Relaxed structures: Hf2ZrCrN4

In Hf2ZrCrN4, a fraction x of the Hf atoms was replaced by V. Every composition used one cell of 8 atoms with 2 of these sites, and the atoms and the lattice relaxed.

Hf2ZrCrN4 (Pmmm), spin-polarized, relaxed in r2SCAN+rVV10 (our DFT code):
{"group": "Pmmm", "cell": {"a": 3.149, "b": 4.494, "c": 6.283}, "sites": [["Cr", "1a", 0, 0, 0], ["Hf", "2t", 0.5, 0.5, 0.2471], ["N", "1e", 0, 0.5, 0], ["N", "1g", 0, 0.5, 0.5], ["N", "2s", 0.5, 0, 0.2323], ["Zr", "1c", 0, 0, 0.5]]}

Hf2ZrCrN4 (Pmmm), spin-polarized, relaxed in TM (VASP):
{"group": "Pmmm", "cell": {"a": 3.148, "b": 4.482, "c": 6.261}, "sites": [["Cr", "1a", 0, 0, 0], ["Hf", "2t", 0.5, 0.5, 0.246], ["N", "1e", 0, 0.5, 0], ["N", "1g", 0, 0.5, 0.5], ["N", "2s", 0.5, 0, 0.2319], ["Zr", "1c", 0, 0, 0.5]]}

Hf2ZrCrN4 (Pmmm), spin-polarized, relaxed in HISS (our DFT code):
{"group": "Pmmm", "cell": {"a": 3.146, "b": 4.498, "c": 6.287}, "sites": [["Cr", "1a", 0, 0, 0], ["Hf", "2t", 0.5, 0.5, 0.2492], ["N", "1e", 0, 0.5, 0], ["N", "1g", 0, 0.5, 0.5], ["N", "2s", 0.5, 0, 0.2347], ["Zr", "1c", 0, 0, 0.5]]}

HfVZrCrN4 (Pmm2), spin-polarized, relaxed in PBEsol (our DFT code):
{"group": "Pmm2", "cell": {"a": 3.087, "b": 4.369, "c": 6.028}, "sites": [["Cr", "1a", 0, 0, 0.0011], ["Hf", "1d", 0.5, 0.5, 0.2325], ["N", "1b", 0, 0.5, 0.4981], ["N", "1b", 0, 0.5, 0.9794], ["N", "1c", 0.5, 0, 0.2437], ["N", "1c", 0.5, 0, 0.7822], ["V", "1d", 0.5, 0.5, 0.7414], ["Zr", "1a", 0, 0, 0.5217]]}

HfVZrCrN4 (Pmm2), spin-polarized, relaxed in r2SCAN+rVV10 (our DFT code):
{"group": "Pmm2", "cell": {"a": 3.116, "b": 4.42, "c": 6.1}, "sites": [["Cr", "1a", 0, 0, 0.0011], ["Hf", "1d", 0.5, 0.5, 0.2341], ["N", "1b", 0, 0.5, 0.4947], ["N", "1b", 0, 0.5, 0.9871], ["N", "1c", 0.5, 0, 0.2437], ["N", "1c", 0.5, 0, 0.7776], ["V", "1d", 0.5, 0.5, 0.7415], ["Zr", "1a", 0, 0, 0.5201]]}

HfVZrCrN4 (Pmm2), spin-polarized, relaxed in TM (VASP):
{"group": "Pmm2", "cell": {"a": 3.11, "b": 4.4, "c": 6.079}, "sites": [["Cr", "1a", 0, 0, 0.0024], ["Hf", "1d", 0.5, 0.5, 0.2328], ["N", "1b", 0, 0.5, 0.4942], ["N", "1b", 0, 0.5, 0.9829], ["N", "1c", 0.5, 0, 0.2441], ["N", "1c", 0.5, 0, 0.7808], ["V", "1d", 0.5, 0.5, 0.7414], ["Zr", "1a", 0, 0, 0.5213]]}

HfVZrCrN4 (Pmm2), spin-polarized, relaxed in HSE06 (our DFT code):
{"group": "Pmm2", "cell": {"a": 3.146, "b": 4.412, "c": 6.111}, "sites": [["Cr", "1a", 0, 0, 0.9996], ["Hf", "1d", 0.5, 0.5, 0.2348], ["N", "1b", 0, 0.5, 0.4921], ["N", "1b", 0, 0.5, 0.9928], ["N", "1c", 0.5, 0, 0.2439], ["N", "1c", 0.5, 0, 0.776], ["V", "1d", 0.5, 0.5, 0.74], ["Zr", "1a", 0, 0, 0.5207]]}

HfVZrCrN4 (Pmm2), spin-polarized, relaxed in HISS (our DFT code):
{"group": "Pmm2", "cell": {"a": 3.139, "b": 4.398, "c": 6.137}, "sites": [["Cr", "1a", 0, 0, 0.9974], ["Hf", "1d", 0.5, 0.5, 0.2351], ["N", "1b", 0, 0.5, 0.4901], ["N", "1b", 0, 0.5, 0.997], ["N", "1c", 0.5, 0, 0.2424], ["N", "1c", 0.5, 0, 0.7759], ["V", "1d", 0.5, 0.5, 0.7416], ["Zr", "1a", 0, 0, 0.5206]]}

V2ZrCrN4 (Pmmm), spin-polarized, unstable to distortion according to a learned potential, relaxed in PBEsol (our DFT code) (doubtful):
{"group": "Pmmm", "cell": {"a": 3.002, "b": 4.267, "c": 5.87}, "sites": [["Cr", "1a", 0, 0, 0], ["N", "1e", 0, 0.5, 0], ["N", "1g", 0, 0.5, 0.5], ["N", "2s", 0.5, 0, 0.2285], ["V", "2t", 0.5, 0.5, 0.2284], ["Zr", "1c", 0, 0, 0.5]]}

V2ZrCrN4 (Pmmm), spin-polarized, unstable to distortion according to a learned potential, relaxed in TM (VASP):
{"group": "Pmmm", "cell": {"a": 3.037, "b": 4.322, "c": 5.936}, "sites": [["Cr", "1a", 0, 0, 0], ["N", "1e", 0, 0.5, 0], ["N", "1g", 0, 0.5, 0.5], ["N", "2s", 0.5, 0, 0.2301], ["V", "2t", 0.5, 0.5, 0.247], ["Zr", "1c", 0, 0, 0.5]]}

V2ZrCrN4 (Pmmm), spin-polarized, unstable to distortion according to a learned potential, relaxed in HSE06 (our DFT code):
{"group": "Pmmm", "cell": {"a": 3.042, "b": 4.382, "c": 5.986}, "sites": [["Cr", "1a", 0, 0, 0], ["N", "1e", 0, 0.5, 0], ["N", "1g", 0, 0.5, 0.5], ["N", "2s", 0.5, 0, 0.2353], ["V", "2t", 0.5, 0.5, 0.2428], ["Zr", "1c", 0, 0, 0.5]]}

V2ZrCrN4 (Pmmm), spin-polarized, unstable to distortion according to a learned potential, relaxed in HISS (our DFT code):
{"group": "Pmmm", "cell": {"a": 3.037, "b": 4.377, "c": 5.989}, "sites": [["Cr", "1a", 0, 0, 0], ["N", "1e", 0, 0.5, 0], ["N", "1g", 0, 0.5, 0.5], ["N", "2s", 0.5, 0, 0.2358], ["V", "2t", 0.5, 0.5, 0.2418], ["Zr", "1c", 0, 0, 0.5]]}
